Computed properties of SbVTe4 (P2/m)

The starting structure is that of PtTe2 (P-3m1), with Pt replaced by equal parts of Sb and V in one ordered arrangement.

PBE+D3(BJ): plane-wave DFT (VASP), gave the structure
r2SCAN: meta-GGA DFT (VASP), at the PBE+D3(BJ) geometry

Computing times, on virtual CPUs of a shared server
Method | k-points | One run
PBE+D3(BJ) (VASP) | 6×9×5 | 4.5 min on 2 CPUs
r2SCAN (VASP) | 6×9×5 | 15 min on 2 CPUs
One run is the wall time to compute the 6-atom cell from scratch, at fixed geometry with those k-points, plus any analysis of its bands, orbitals and charges, which differs between methods.

A machine-learned potential finds that this structure, once disturbed, distorts and gains at least 8 meV per atom. The density of states is a broadened average over interpolated bands, and can be 20% or more from the value at the Fermi level itself. Bulk SbVTe4 was computed with parallel spins. At its relaxed geometry under PBE+D3(BJ), one antiparallel start ends within 15 meV per magnetic atom, so the true order is left open.

The crystal is monoclinic (P2/m). Its primitive cell in POSCAR format:
SbVTe4
1.0
6.0017 0 -0.1996
0 3.7553 0
-0.2632 0 7.3807
V Sb Te
1 1 4
Direct
0 0 0
0 0.5 0.5
0.2629 0.5 0.8567
0.7199 0 0.7011
0.2801 0 0.2989
0.7371 0.5 0.1433

Method | Formation energy (eV/atom) | Spin moment per atom (μB) | Volume per atom (Å³) | Density of states at E_F (states/eV per atom)
PBE+D3(BJ) | −0.145 | 0.18 | 27.69 | 0.55
r2SCAN | n/a | 0.22 | n/a | 0.44

It has no band gap in PBE+D3(BJ), and the states at the Fermi level are mainly V d and Te p.